Relaxed structures: Sc3CoC4

Biaxial strain was applied to Sc3CoC4 in the (001) plane. Positive strain is tensile. The atoms and the rest of the lattice relaxed, so that the only stress is the imposed one.

Sc3CoC4 (Immm), +1.5% biaxial strain in the (001) plane, relaxed in PBEsol (VASP):
{"group": "Immm", "cell": {"a": 3.458, "b": 4.355, "c": 11.744}, "sites": [["C", "8l", 0, 0.1675, 0.3774], ["Co", "2b", 0, 0.5, 0.5], ["Sc", "2d", 0, 0.5, 0], ["Sc", "4i", 0, 0, 0.1877]]}

Sc3CoC4 (Immm), +3% biaxial strain in the (001) plane, relaxed in PBEsol (VASP):
{"group": "Immm", "cell": {"a": 3.509, "b": 4.419, "c": 11.649}, "sites": [["C", "8l", 0, 0.1658, 0.3774], ["Co", "2b", 0, 0.5, 0.5], ["Sc", "2d", 0, 0.5, 0], ["Sc", "4i", 0, 0, 0.1871]]}

Sc3CoC4 (Immm), +4.5% biaxial strain in the (001) plane, relaxed in PBEsol (VASP):
{"group": "Immm", "cell": {"a": 3.56, "b": 4.484, "c": 11.55}, "sites": [["C", "8l", 0, 0.1639, 0.3775], ["Co", "2b", 0, 0.5, 0.5], ["Sc", "2d", 0, 0.5, 0], ["Sc", "4i", 0, 0, 0.1864]]}

Sc3CoC4 (Immm), +4.5% biaxial strain in the (001) plane, other dimensions held, relaxed in PBEsol (VASP):
{"group": "Immm", "cell": {"a": 3.56, "b": 4.484, "c": 11.843}, "sites": [["C", "8l", 0, 0.1636, 0.3776], ["Co", "2b", 0, 0.5, 0.5], ["Sc", "2d", 0, 0.5, 0], ["Sc", "4i", 0, 0, 0.1868]]}
